Relaxed structures: BeCd3S4

In BeCd3S4, one S atom in 16 was replaced by P, Te or Bi. All runs used one cell of 32 atoms, in which the atoms and the lattice relaxed.

P substituting for S in BeCd3S4 (P-43m), 1 in 16, relaxed in r2SCAN:
{"group": "R3m", "cell": {"a": 15.86, "c": 9.768}, "sites": [["Be", "3a", 0, 0, 0.0062], ["Be", "9b", 0.1668, 0.3335, 0.3325], ["Cd", "9b", 0.0805, 0.161, 0.6644], ["Cd", "9b", 0.1673, 0.0836, 0.3354], ["Cd", "18c", 0.0839, 0.4169, 0.6646], ["P", "3a", 0, 0, 0.7845], ["S", "9b", 0.0008, 0.5004, 0.7782], ["S", "9b", 0.0933, 0.1866, 0.4074], ["S", "9b", 0.1489, 0.0745, 0.0773], ["S", "18c", 0.0928, 0.4074, 0.406]]}

P substituting for S in BeCd3S4 (P-43m), 1 in 16, relaxed in PBEsol:
{"group": "R3m", "cell": {"a": 15.723, "c": 9.68}, "sites": [["Be", "3a", 0, 0, 0.9928], ["Be", "9b", 0.0002, 0.5001, 0.0009], ["Cd", "9b", 0.0837, 0.1673, 0.6646], ["Cd", "9b", 0.1608, 0.0804, 0.3355], ["Cd", "18c", 0.0004, 0.2498, 0.0022], ["P", "3a", 0, 0, 0.215], ["S", "9b", 0.0745, 0.149, 0.9227], ["S", "9b", 0.1671, 0.3343, 0.5553], ["S", "9b", 0.1864, 0.0932, 0.5925], ["S", "18c", 0.0187, 0.2593, 0.2607]]}

Te substituting for S in BeCd3S4 (P-43m), 1 in 16, relaxed in r2SCAN:
{"group": "R3m", "cell": {"a": 15.971, "c": 9.845}, "sites": [["Be", "3a", 0, 0, 0.9743], ["Be", "9b", 0, 0.5, 0.0019], ["Cd", "9b", 0.0841, 0.1683, 0.662], ["Cd", "9b", 0.1804, 0.0902, 0.3434], ["Cd", "18c", 0.0855, 0.4173, 0.6684], ["S", "9b", 0.0748, 0.1495, 0.9187], ["S", "9b", 0.1669, 0.3338, 0.5541], ["S", "9b", 0.1871, 0.0935, 0.5983], ["S", "18c", 0.0189, 0.2625, 0.259], ["Te", "3a", 0, 0, 0.2258]]}

Te substituting for S in BeCd3S4 (P-43m), 1 in 16, relaxed in PBEsol:
{"group": "R3m", "cell": {"a": 15.83, "c": 9.759}, "sites": [["Be", "3a", 0, 0, 0.474], ["Be", "9b", 0.0003, 0.5001, 0.5019], ["Cd", "9b", 0.0842, 0.1684, 0.1621], ["Cd", "9b", 0.1802, 0.0901, 0.8434], ["Cd", "18c", 0.0854, 0.4173, 0.1685], ["S", "9b", 0.0749, 0.1498, 0.4187], ["S", "9b", 0.167, 0.3339, 0.0542], ["S", "9b", 0.1869, 0.0935, 0.0983], ["S", "18c", 0.0189, 0.2624, 0.7591], ["Te", "3a", 0, 0, 0.7245]]}

Bi substituting for S in BeCd3S4 (P-43m), 1 in 16, spin-polarized, relaxed in r2SCAN:
{"group": "R3m", "cell": {"a": 15.936, "c": 9.942}, "sites": [["Be", "3a", 0, 0, 0.0371], ["Be", "9b", 0.167, 0.3339, 0.3308], ["Bi", "3a", 0, 0, 0.7863], ["Cd", "9b", 0.0889, 0.1778, 0.6501], ["Cd", "9b", 0.1695, 0.0848, 0.3389], ["Cd", "18c", 0.0015, 0.2494, 0.9968], ["S", "9b", 0.0012, 0.5006, 0.78], ["S", "9b", 0.0939, 0.1878, 0.399], ["S", "9b", 0.151, 0.0755, 0.0849], ["S", "18c", 0.0903, 0.4049, 0.4075]]}

Bi substituting for S in BeCd3S4 (P-43m), 1 in 16, spin-polarized, relaxed in PBEsol:
{"group": "R3m", "cell": {"a": 15.79, "c": 9.859}, "sites": [["Be", "3a", 0, 0, 0.4614], ["Be", "9b", 0.0009, 0.5004, 0.5027], ["Bi", "3a", 0, 0, 0.7118], ["Cd", "9b", 0.0849, 0.1698, 0.1612], ["Cd", "9b", 0.1773, 0.0887, 0.8502], ["Cd", "18c", 0.0853, 0.4173, 0.1701], ["S", "9b", 0.0757, 0.1514, 0.4151], ["S", "9b", 0.1674, 0.3348, 0.0534], ["S", "9b", 0.1876, 0.0938, 0.1012], ["S", "18c", 0.0186, 0.2615, 0.7592]]}
